Relaxed structures: Cd2ZnTe3

A uniaxial stress strained Cd2ZnTe3 along [001]. Positive strain is tensile. The atoms and the rest of the lattice relaxed, so that the only stress is the imposed one.

Cd2ZnTe3 (I-4m2), relaxed in PBE+D3(BJ) (Quantum ESPRESSO):
{"group": "I-4m2", "cell": {"a": 4.491, "c": 19.234}, "sites": [["Cd", "4e", 0, 0, 0.1624], ["Te", "2c", 0, 0.5, 0.25], ["Te", "4f", 0, 0.5, 0.5745], ["Zn", "2b", 0, 0, 0.5]]}

Cd2ZnTe3 (I-4m2), relaxed in r2SCAN (GPAW):
{"group": "I-4m2", "cell": {"a": 4.505, "c": 19.303}, "sites": [["Cd", "4e", 0, 0, 0.1625], ["Te", "2c", 0, 0.5, 0.25], ["Te", "4f", 0, 0.5, 0.5746], ["Zn", "2b", 0, 0, 0.5]]}

Cd2ZnTe3 (I-4m2), relaxed in LDA (SIESTA):
{"group": "I-4m2", "cell": {"a": 4.451, "c": 18.965}, "sites": [["Cd", "4e", 0, 0, 0.1631], ["Te", "2c", 0, 0.5, 0.25], ["Te", "4f", 0, 0.5, 0.5754], ["Zn", "2b", 0, 0, 0.5]]}

Cd2ZnTe3 (I-4m2), -1% uniaxial strain along [001], relaxed in PBEsol (VASP):
{"group": "I-4m2", "cell": {"a": 4.498, "c": 18.957}, "sites": [["Cd", "4e", 0, 0, 0.1625], ["Te", "2c", 0, 0.5, 0.25], ["Te", "4f", 0, 0.5, 0.5747], ["Zn", "2b", 0, 0, 0.5]]}

Cd2ZnTe3 (I-4m2), -2% uniaxial strain along [001], relaxed in PBEsol (VASP):
{"group": "I-4m2", "cell": {"a": 4.517, "c": 18.765}, "sites": [["Cd", "4e", 0, 0, 0.1625], ["Te", "2c", 0, 0.5, 0.25], ["Te", "4f", 0, 0.5, 0.5746], ["Zn", "2b", 0, 0, 0.5]]}

Cd2ZnTe3 (I-4m2), -3% uniaxial strain along [001], relaxed in PBEsol (VASP):
{"group": "I-4m2", "cell": {"a": 4.535, "c": 18.574}, "sites": [["Cd", "4e", 0, 0, 0.1625], ["Te", "2c", 0, 0.5, 0.25], ["Te", "4f", 0, 0.5, 0.5745], ["Zn", "2b", 0, 0, 0.5]]}

Cd2ZnTe3 (I-4m2), -3% uniaxial strain along [001], relaxed in PBE+D3(BJ) (Quantum ESPRESSO):
{"group": "I-4m2", "cell": {"a": 4.548, "c": 18.662}, "sites": [["Cd", "4e", 0, 0, 0.1623], ["Te", "2c", 0, 0.5, 0.25], ["Te", "4f", 0, 0.5, 0.5743], ["Zn", "2b", 0, 0, 0.5]]}

Cd2ZnTe3 (I-4m2), -3% uniaxial strain along [001], relaxed in r2SCAN (GPAW):
{"group": "I-4m2", "cell": {"a": 4.559, "c": 18.724}, "sites": [["Cd", "4e", 0, 0, 0.1624], ["Te", "2c", 0, 0.5, 0.25], ["Te", "4f", 0, 0.5, 0.5745], ["Zn", "2b", 0, 0, 0.5]]}

Cd2ZnTe3 (I-4m2), -3% uniaxial strain along [001], relaxed in LDA (SIESTA):
{"group": "I-4m2", "cell": {"a": 4.507, "c": 18.397}, "sites": [["Cd", "4e", 0, 0, 0.1629], ["Te", "2c", 0, 0.5, 0.25], ["Te", "4f", 0, 0.5, 0.5751], ["Zn", "2b", 0, 0, 0.5]]}

Cd2ZnTe3 (I-4m2), -3% uniaxial strain along [001], other dimensions held, relaxed in PBEsol (VASP):
{"group": "I-4m2", "cell": {"a": 4.481, "c": 18.574}, "sites": [["Cd", "4e", 0, 0, 0.1624], ["Te", "2c", 0, 0.5, 0.25], ["Te", "4f", 0, 0.5, 0.5745], ["Zn", "2b", 0, 0, 0.5]]}
